Relaxed structures: InAl7P6As2

One point defect at a time was put into InAl7P6As2: In-on-Al antisite (site 2 of 7); As-on-Al antisite (site 4 of 7). The perfect cell has 32 atoms. Its lattice was held, and the atoms relaxed.

InAl7P6As2 (Cm), relaxed in HSE06 (VASP):
{"group": "Cm", "cell": {"a": 25.829, "b": 3.94, "c": 6.827, "beta": 95.05}, "sites": [["Al", "2a", 0.0003, 0, 0.9945], ["Al", "2a", 0.1244, 0.5, 0.8842], ["Al", "2a", 0.1255, 0, 0.3653], ["Al", "2a", 0.2505, 0.5, 0.2511], ["Al", "2a", 0.3732, 0, 0.1261], ["Al", "2a", 0.3768, 0.5, 0.6243], ["Al", "2a", 0.4999, 0, 0.506], ["As", "2a", 0.0951, 0.5, 0.5329], ["As", "2a", 0.4683, 0, 0.1576], ["In", "2a", 0.2497, 0, 0.7476], ["P", "2a", 0.0927, 0, 0.0294], ["P", "2a", 0.2158, 0.5, 0.9226], ["P", "2a", 0.2177, 0, 0.3884], ["P", "2a", 0.3433, 0.5, 0.283], ["P", "2a", 0.3484, 0, 0.7813], ["P", "2a", 0.4693, 0.5, 0.6556]]}

A neutral In-on-Al antisite (site 2 of 7) in InAl7P6As2 (Cm), 32-atom cell, relaxed in HSE06 (VASP):
32
Lattice="0 7.8804 0 0.601 -3.9402 -6.8009 -12.9146 -1.9701 0.0007" pbc="T T T"
Al 0.592 -0.002 -6.764
Al 0.593 3.942 -6.764
P -5.033 -1.976 -6.293
P -5.005 1.977 -6.276
Al -2.705 -1.973 -6.036
Al -2.674 1.973 -6.012
P -8.525 -3.941 -5.316
P -8.466 0.001 -5.312
In -5.955 0.001 -5.08
In -5.999 3.939 -5.086
P -11.67 -1.883 -4.504
P -11.674 1.883 -4.505
Al -9.319 -1.955 -4.253
Al -9.327 1.955 -4.257
As -2.295 -1.971 -3.635
As -2.131 1.97 -3.621
In 0.284 -1.97 -3.437
Al -12.601 0 -3.442
P -5.404 0.011 -2.629
P -5.416 3.929 -2.637
Al -3.049 0.02 -2.47
Al -3.056 3.919 -2.474
P -8.691 -1.967 -1.924
P -8.717 1.967 -1.928
Al -6.318 -1.969 -1.705
Al -6.355 1.969 -1.712
As -12.003 -0.001 -1.072
As -11.957 3.941 -0.964
Al -9.568 -0.003 -0.856
Al -9.532 3.943 -0.842
P -2.368 0.001 -0.198
P -2.374 3.939 -0.199

A neutral In-on-Al antisite (site 2 of 7) in InAl7P6As2 (Cm), 32-atom cell, relaxed in PBEsol (VASP):
32
Lattice="0 7.884 0 0.5978 -3.942 -6.7968 -12.9092 -1.971 -0.0049" pbc="T T T"
Al 0.589 -0.003 -6.758
Al 0.59 3.945 -6.759
P -5.038 -1.978 -6.292
P -5.01 1.978 -6.274
Al -2.708 -1.974 -6.037
Al -2.678 1.974 -6.01
P -8.52 -3.943 -5.316
P -8.462 0.001 -5.313
In -5.953 0.001 -5.078
In -5.998 3.941 -5.084
P -11.665 -1.886 -4.505
P -11.669 1.886 -4.507
Al -9.314 -1.957 -4.256
Al -9.321 1.957 -4.26
As -2.3 -1.971 -3.634
As -2.131 1.971 -3.621
In 0.28 -1.971 -3.437
Al -12.596 0 -3.447
P -5.404 0.012 -2.629
P -5.416 3.931 -2.638
Al -3.048 0.022 -2.466
Al -3.056 3.92 -2.47
P -8.689 -1.968 -1.93
P -8.718 1.968 -1.934
Al -6.319 -1.97 -1.71
Al -6.358 1.97 -1.717
As -11.997 -0.001 -1.076
As -11.95 3.943 -0.969
Al -9.559 -0.003 -0.86
Al -9.522 3.945 -0.847
P -2.367 0.001 -0.195
P -2.374 3.941 -0.196

A neutral In-on-Al antisite (site 2 of 7) in InAl7P6As2 (Cm), 32-atom cell, relaxed in r2SCAN (VASP):
32
Lattice="0 7.8841 0 0.6027 -3.9421 -6.8023 -12.9182 -1.971 0.0036" pbc="T T T"
Al 0.595 -0.002 -6.766
Al 0.596 3.944 -6.767
P -5.031 -1.977 -6.294
P -5 1.977 -6.277
Al -2.704 -1.974 -6.036
Al -2.67 1.974 -6.011
P -8.531 -3.943 -5.315
P -8.472 0.001 -5.312
In -5.957 0.001 -5.08
In -6.001 3.941 -5.085
P -11.672 -1.882 -4.503
P -11.676 1.882 -4.504
Al -9.321 -1.956 -4.251
Al -9.328 1.956 -4.255
As -2.3 -1.971 -3.635
As -2.129 1.971 -3.62
In 0.283 -1.971 -3.439
Al -12.603 0 -3.439
P -5.405 0.012 -2.626
P -5.417 3.931 -2.634
Al -3.049 0.021 -2.471
Al -3.057 3.921 -2.474
P -8.693 -1.968 -1.922
P -8.718 1.969 -1.927
Al -6.318 -1.97 -1.703
Al -6.356 1.97 -1.711
As -12.006 -0.001 -1.069
As -11.96 3.943 -0.96
Al -9.571 -0.002 -0.855
Al -9.535 3.945 -0.841
P -2.367 0.001 -0.197
P -2.374 3.94 -0.198

A neutral As-on-Al antisite (site 4 of 7) in InAl7P6As2 (Cm), 32-atom cell, relaxed in HSE06 (VASP):
32
Lattice="0 7.8804 0 0.601 -3.9402 -6.8009 -12.9146 -1.9701 0.0007" pbc="T T T"
Al -12.298 -5.891 -6.774
Al -12.301 -1.989 -6.776
P -5.024 -1.97 -6.268
P -5.111 1.967 -6.264
Al -2.69 -1.969 -6.006
As -2.672 1.971 -6.026
P -8.54 -3.935 -5.309
P -8.554 -0.006 -5.312
In -6.031 -0.021 -5.068
In -6.02 3.958 -5.065
P -11.742 -1.975 -4.465
P -11.729 1.975 -4.464
Al -9.379 -1.973 -4.246
Al -9.359 1.973 -4.244
As -2.136 -1.97 -3.623
As -2.107 1.97 -3.524
Al 0.305 -1.972 -3.44
Al -12.581 0.001 -3.439
P -5.395 -0.003 -2.633
P -5.386 3.942 -2.632
Al -3.034 -0.011 -2.486
Al -3.029 3.952 -2.486
P -8.698 -1.976 -1.934
P -8.685 1.976 -1.927
Al -6.331 -1.974 -1.713
Al -6.317 1.973 -1.703
As -11.948 0.001 -1.081
As -12.004 3.94 -1.071
Al -9.528 0 -0.859
Al -9.567 3.94 -0.859
P -2.327 0.109 -0.254
P -2.329 3.835 -0.252

A neutral As-on-Al antisite (site 4 of 7) in InAl7P6As2 (Cm), 32-atom cell, relaxed in PBEsol (VASP):
32
Lattice="0 7.884 0 0.5978 -3.942 -6.7968 -12.9092 -1.971 -0.0049" pbc="T T T"
Al -12.303 -1.987 -6.766
Al -12.306 1.987 -6.767
P -5.043 -1.971 -6.271
P -5.042 1.968 -6.263
Al -2.716 -1.97 -6
As -2.633 1.971 -6.025
P -8.526 -3.943 -5.313
P -8.541 0.002 -5.316
In -6.023 -0.012 -5.073
In -6.011 3.951 -5.068
P -11.723 -1.975 -4.464
P -11.728 1.975 -4.465
Al -9.353 -1.973 -4.243
Al -9.357 1.973 -4.245
As -2.135 -1.97 -3.627
As -2.117 1.97 -3.507
Al -12.598 -3.941 -3.448
Al -12.571 -0.001 -3.446
P -5.406 0.001 -2.639
P -5.394 3.94 -2.636
Al -3.056 -0.024 -2.49
Al -3.047 3.967 -2.489
P -8.688 -1.976 -1.925
P -8.696 1.977 -1.931
Al -6.319 -1.975 -1.719
Al -6.331 1.974 -1.712
As -11.955 -0.001 -1.082
As -12.006 3.943 -1.075
Al -9.525 0 -0.863
Al -9.563 3.942 -0.864
P -2.35 0.105 -0.255
P -2.347 3.838 -0.253

A neutral As-on-Al antisite (site 4 of 7) in InAl7P6As2 (Cm), 32-atom cell, relaxed in r2SCAN (VASP):
32
Lattice="0 7.8841 0 0.6027 -3.9421 -6.8023 -12.9182 -1.971 0.0036" pbc="T T T"
Al -12.296 -5.894 -6.774
Al -12.3 -1.989 -6.775
P -5.021 -1.971 -6.268
P -5.122 1.967 -6.264
Al -2.688 -1.97 -6.004
As -2.669 1.972 -6.029
P -8.547 -3.936 -5.309
P -8.561 -0.006 -5.311
In -6.024 -3.923 -5.063
In -6.035 -0.023 -5.065
P -11.746 -1.976 -4.464
P -11.731 1.976 -4.462
Al -9.383 -1.974 -4.245
Al -9.361 1.974 -4.242
As -2.136 -1.971 -3.622
As -2.104 1.971 -3.519
Al 0.305 -1.972 -3.441
Al -12.583 0.002 -3.438
P -5.395 -0.004 -2.628
P -5.387 3.945 -2.627
Al -3.034 -0.012 -2.487
Al -3.031 3.954 -2.487
P -8.701 -1.977 -1.933
P -8.685 1.977 -1.925
Al -6.335 -1.975 -1.71
Al -6.316 1.974 -1.701
As -11.949 0.002 -1.08
As -12.006 3.942 -1.07
Al -9.53 0.001 -0.858
Al -9.568 3.942 -0.858
P -2.32 0.116 -0.257
P -2.324 3.83 -0.256
